Relaxed structures: KBrF2

In KBrF2, every K atom was replaced by Li, Rb or Cs. Each began in the structure of KBrF2, and the atoms and the lattice relaxed within its symmetry.

KBrF2 (R-3m), relaxed in PBEsol (Quantum ESPRESSO):
{"group": "R-3m", "cell": {"a": 4.279, "c": 17.978}, "sites": [["Br", "3b", 0, 0, 0.5], ["F", "6c", 0, 0, 0.3896], ["K", "3a", 0, 0, 0]]}

KBrF2 (R-3m), relaxed in r2SCAN (VASP):
{"group": "R-3m", "cell": {"a": 4.307, "c": 17.75}, "sites": [["Br", "3b", 0, 0, 0.5], ["F", "6c", 0, 0, 0.3883], ["K", "3a", 0, 0, 0]]}

KBrF2 (R-3m), relaxed in AM05 (VASP):
{"group": "R-3m", "cell": {"a": 4.367, "c": 18.177}, "sites": [["Br", "3b", 0, 0, 0.5], ["F", "6c", 0, 0, 0.3909], ["K", "3a", 0, 0, 0]]}

KBrF2 (R-3m), relaxed in r2SCAN-L (VASP):
{"group": "R-3m", "cell": {"a": 4.281, "c": 17.947}, "sites": [["Br", "3b", 0, 0, 0.5], ["F", "6c", 0, 0, 0.3885], ["K", "3a", 0, 0, 0]]}

LiBrF2 (R-3m), unstable to distortion according to a learned potential, relaxed in PBEsol (Quantum ESPRESSO):
{"group": "R-3m", "cell": {"a": 3.47, "c": 17.383}, "sites": [["Br", "3b", 0, 0, 0.5], ["F", "6c", 0, 0, 0.3848], ["Li", "3a", 0, 0, 0]]}

LiBrF2 (R-3m), unstable to distortion according to a learned potential, relaxed in r2SCAN (VASP):
{"group": "R-3m", "cell": {"a": 3.462, "c": 17.366}, "sites": [["Br", "3b", 0, 0, 0.5], ["F", "6c", 0, 0, 0.3847], ["Li", "3a", 0, 0, 0]]}

LiBrF2 (R-3m), unstable to distortion according to a learned potential, relaxed in r2SCAN-L (VASP):
{"group": "R-3m", "cell": {"a": 3.443, "c": 17.471}, "sites": [["Br", "3b", 0, 0, 0.5], ["F", "6c", 0, 0, 0.3843], ["Li", "3a", 0, 0, 0]]}

RbBrF2 (R-3m), relaxed in r2SCAN-L (VASP):
{"group": "R-3m", "cell": {"a": 4.572, "c": 17.7}, "sites": [["Br", "3b", 0, 0, 0.5], ["F", "6c", 0, 0, 0.3871], ["Rb", "3a", 0, 0, 0]]}

CsBrF2 (R-3m), relaxed in r2SCAN-L (VASP):
{"group": "R-3m", "cell": {"a": 4.933, "c": 17.518}, "sites": [["Br", "3b", 0, 0, 0.5], ["Cs", "3a", 0, 0, 0], ["F", "6c", 0, 0, 0.3861]]}

RbBrF2 (R-3m), held on the lattice of KBrF2, relaxed in HSE06 (VASP):
{"group": "R-3m", "cell": {"a": 4.321, "c": 18.244}, "sites": [["Br", "3b", 0, 0, 0.5], ["F", "6c", 0, 0, 0.3932], ["Rb", "3a", 0, 0, 0]]}

RbBrF2 (R-3m), held on the lattice of KBrF2, relaxed in PBEsol (Quantum ESPRESSO):
{"group": "R-3m", "cell": {"a": 4.279, "c": 17.978}, "sites": [["Br", "3b", 0, 0, 0.5], ["F", "6c", 0, 0, 0.3906], ["Rb", "3a", 0, 0, 0]]}

RbBrF2 (R-3m), held on the lattice of KBrF2, relaxed in r2SCAN (VASP):
{"group": "R-3m", "cell": {"a": 4.307, "c": 17.751}, "sites": [["Br", "3b", 0, 0, 0.5], ["F", "6c", 0, 0, 0.3894], ["Rb", "3a", 0, 0, 0]]}

RbBrF2 (R-3m), held on the lattice of KBrF2, relaxed in r2SCAN-L (VASP):
{"group": "R-3m", "cell": {"a": 4.28, "c": 17.949}, "sites": [["Br", "3b", 0, 0, 0.5], ["F", "6c", 0, 0, 0.3896], ["Rb", "3a", 0, 0, 0]]}
